Relaxed structures: Ti2WAl

In Ti2WAl, one Ti atom in 16 was replaced by Zr, Nb or Hf. All runs used one cell of 32 atoms, in which the atoms and the lattice relaxed.

Ti2WAl (Fm-3m), relaxed in HSE06:
{"group": "Fm-3m", "cell": {"a": 6.324}, "sites": [["Al", "4b", 0, 0, 0.5], ["Ti", "8c", 0.25, 0.25, 0.25], ["W", "4a", 0, 0, 0]]}

Zr substituting for Ti in Ti2WAl (Fm-3m), 1 in 16, relaxed in r2SCAN:
{"group": "F-43m", "cell": {"a": 12.729}, "sites": [["Al", "16e", 0.1248, 0.1248, 0.3752], ["Al", "16e", 0.1282, 0.1282, 0.8718], ["Ti", "4b", 0, 0, 0.5], ["Ti", "4c", 0.25, 0.25, 0.25], ["Ti", "4d", 0.25, 0.25, 0.75], ["Ti", "24f", 0, 0, 0.2505], ["Ti", "24g", 0.0002, 0.25, 0.25], ["W", "16e", 0.1251, 0.1251, 0.6251], ["W", "16e", 0.1273, 0.1273, 0.1273], ["Zr", "4a", 0, 0, 0]]}

Zr substituting for Ti in Ti2WAl (Fm-3m), 1 in 16, relaxed in PBEsol:
{"group": "F-43m", "cell": {"a": 12.642}, "sites": [["Al", "16e", 0.1248, 0.1248, 0.3752], ["Al", "16e", 0.1283, 0.1283, 0.8717], ["Ti", "4b", 0, 0, 0.5], ["Ti", "4c", 0.25, 0.25, 0.25], ["Ti", "4d", 0.25, 0.25, 0.75], ["Ti", "24f", 0, 0, 0.2504], ["Ti", "24g", 0.0003, 0.25, 0.25], ["W", "16e", 0.1251, 0.1251, 0.6251], ["W", "16e", 0.1273, 0.1273, 0.1273], ["Zr", "4a", 0, 0, 0]]}

Zr substituting for Ti in Ti2WAl (Fm-3m), 1 in 16, relaxed in r2SCAN+SOC:
{"group": "F-43m", "cell": {"a": 12.727}, "sites": [["Al", "16e", 0.1248, 0.1248, 0.3752], ["Al", "16e", 0.1282, 0.1282, 0.8718], ["Ti", "4b", 0, 0, 0.5], ["Ti", "4c", 0.25, 0.25, 0.25], ["Ti", "4d", 0.25, 0.25, 0.75], ["Ti", "24f", 0, 0, 0.2506], ["Ti", "24g", 0.0003, 0.25, 0.25], ["W", "16e", 0.1251, 0.1251, 0.6251], ["W", "16e", 0.1273, 0.1273, 0.1273], ["Zr", "4a", 0, 0, 0]]}

Zr substituting for Ti in Ti2WAl (Fm-3m), 1 in 16, relaxed in HSE06:
{"group": "F-43m", "cell": {"a": 12.701}, "sites": [["Al", "16e", 0.1248, 0.1248, 0.3752], ["Al", "16e", 0.1282, 0.1282, 0.8718], ["Ti", "4b", 0, 0, 0.5], ["Ti", "4c", 0.25, 0.25, 0.25], ["Ti", "4d", 0.25, 0.25, 0.75], ["Ti", "24f", 0, 0, 0.2506], ["Ti", "24g", 0.0001, 0.25, 0.25], ["W", "16e", 0.1251, 0.1251, 0.6251], ["W", "16e", 0.1272, 0.1272, 0.1272], ["Zr", "4a", 0, 0, 0]]}

Nb substituting for Ti in Ti2WAl (Fm-3m), 1 in 16, relaxed in r2SCAN:
{"group": "F-43m", "cell": {"a": 12.694}, "sites": [["Al", "16e", 0.1252, 0.1252, 0.3748], ["Al", "16e", 0.126, 0.126, 0.874], ["Nb", "4a", 0, 0, 0], ["Ti", "4b", 0, 0, 0.5], ["Ti", "4c", 0.25, 0.25, 0.25], ["Ti", "4d", 0.25, 0.25, 0.75], ["Ti", "24f", 0, 0, 0.2505], ["Ti", "24g", 0, 0.25, 0.75], ["W", "16e", 0.1249, 0.1249, 0.1249], ["W", "16e", 0.1251, 0.1251, 0.6251]]}

Nb substituting for Ti in Ti2WAl (Fm-3m), 1 in 16, relaxed in PBEsol:
{"group": "F-43m", "cell": {"a": 12.609}, "sites": [["Al", "16e", 0.1252, 0.1252, 0.3748], ["Al", "16e", 0.1261, 0.1261, 0.8739], ["Nb", "4a", 0, 0, 0], ["Ti", "4b", 0, 0, 0.5], ["Ti", "4c", 0.25, 0.25, 0.25], ["Ti", "4d", 0.25, 0.25, 0.75], ["Ti", "24f", 0, 0, 0.2505], ["Ti", "24g", 0, 0.25, 0.25], ["W", "16e", 0.125, 0.125, 0.125], ["W", "16e", 0.1251, 0.1251, 0.6251]]}

Nb substituting for Ti in Ti2WAl (Fm-3m), 1 in 16, relaxed in r2SCAN+SOC:
{"group": "F-43m", "cell": {"a": 12.691}, "sites": [["Al", "16e", 0.1252, 0.1252, 0.3748], ["Al", "16e", 0.126, 0.126, 0.874], ["Nb", "4a", 0, 0, 0], ["Ti", "4b", 0, 0, 0.5], ["Ti", "4c", 0.25, 0.25, 0.25], ["Ti", "4d", 0.25, 0.25, 0.75], ["Ti", "24f", 0, 0, 0.2505], ["Ti", "24g", 0, 0.25, 0.75], ["W", "16e", 0.1249, 0.1249, 0.1249], ["W", "16e", 0.1251, 0.1251, 0.6251]]}

Nb substituting for Ti in Ti2WAl (Fm-3m), 1 in 16, relaxed in HSE06:
{"group": "F-43m", "cell": {"a": 12.665}, "sites": [["Al", "16e", 0.1254, 0.1254, 0.3746], ["Al", "16e", 0.1258, 0.1258, 0.8742], ["Nb", "4a", 0, 0, 0], ["Ti", "4b", 0, 0, 0.5], ["Ti", "4c", 0.25, 0.25, 0.25], ["Ti", "4d", 0.25, 0.25, 0.75], ["Ti", "24f", 0, 0, 0.2507], ["Ti", "24g", 0.0001, 0.25, 0.75], ["W", "16e", 0.1248, 0.1248, 0.1248], ["W", "16e", 0.1251, 0.1251, 0.6251]]}

Hf substituting for Ti in Ti2WAl (Fm-3m), 1 in 16, relaxed in r2SCAN:
{"group": "F-43m", "cell": {"a": 12.72}, "sites": [["Al", "16e", 0.1248, 0.1248, 0.3752], ["Al", "16e", 0.1277, 0.1277, 0.8723], ["Hf", "4a", 0, 0, 0], ["Ti", "4b", 0, 0, 0.5], ["Ti", "4c", 0.25, 0.25, 0.25], ["Ti", "4d", 0.25, 0.25, 0.75], ["Ti", "24f", 0, 0, 0.2502], ["Ti", "24g", 0.0002, 0.25, 0.25], ["W", "16e", 0.1251, 0.1251, 0.6251], ["W", "16e", 0.127, 0.127, 0.127]]}

Hf substituting for Ti in Ti2WAl (Fm-3m), 1 in 16, relaxed in PBEsol:
{"group": "F-43m", "cell": {"a": 12.635}, "sites": [["Al", "16e", 0.1247, 0.1247, 0.3753], ["Al", "16e", 0.1279, 0.1279, 0.8721], ["Hf", "4a", 0, 0, 0], ["Ti", "4b", 0, 0, 0.5], ["Ti", "4c", 0.25, 0.25, 0.25], ["Ti", "4d", 0.25, 0.25, 0.75], ["Ti", "24f", 0, 0, 0.2501], ["Ti", "24g", 0.0003, 0.25, 0.25], ["W", "16e", 0.1251, 0.1251, 0.6251], ["W", "16e", 0.1271, 0.1271, 0.1271]]}

Hf substituting for Ti in Ti2WAl (Fm-3m), 1 in 16, relaxed in r2SCAN+SOC:
{"group": "F-43m", "cell": {"a": 12.717}, "sites": [["Al", "16e", 0.1248, 0.1248, 0.3752], ["Al", "16e", 0.1277, 0.1277, 0.8723], ["Hf", "4a", 0, 0, 0], ["Ti", "4b", 0, 0, 0.5], ["Ti", "4c", 0.25, 0.25, 0.25], ["Ti", "4d", 0.25, 0.25, 0.75], ["Ti", "24f", 0, 0, 0.2501], ["Ti", "24g", 0.0002, 0.25, 0.25], ["W", "16e", 0.1251, 0.1251, 0.6251], ["W", "16e", 0.127, 0.127, 0.127]]}

Hf substituting for Ti in Ti2WAl (Fm-3m), 1 in 16, relaxed in HSE06:
{"group": "F-43m", "cell": {"a": 12.695}, "sites": [["Al", "16e", 0.1247, 0.1247, 0.3753], ["Al", "16e", 0.1279, 0.1279, 0.8721], ["Hf", "4a", 0, 0, 0], ["Ti", "4b", 0, 0, 0.5], ["Ti", "4c", 0.25, 0.25, 0.25], ["Ti", "4d", 0.25, 0.25, 0.75], ["Ti", "24f", 0, 0, 0.2502], ["Ti", "24g", 0.0002, 0.25, 0.25], ["W", "16e", 0.1251, 0.1251, 0.6251], ["W", "16e", 0.1271, 0.1271, 0.1271]]}
